Relaxed structures: SiC

In SiC, every Si atom was replaced by Ti, Zr or Sn. Each began in the structure of SiC, and the atoms and the lattice relaxed within its symmetry.

TiC (P63/mmc), relaxed in PBEsol (VASP):
{"group": "P6_3/mmc", "cell": {"a": 3.583, "c": 4.252}, "sites": [["C", "2d", "1/3", "2/3", 0.75], ["Ti", "2c", "1/3", "2/3", 0.25]]}

ZrC (P63/mmc), relaxed in PBEsol (VASP):
{"group": "P6_3/mmc", "cell": {"a": 3.859, "c": 4.674}, "sites": [["C", "2d", "1/3", "2/3", 0.75], ["Zr", "2c", "1/3", "2/3", 0.25]]}
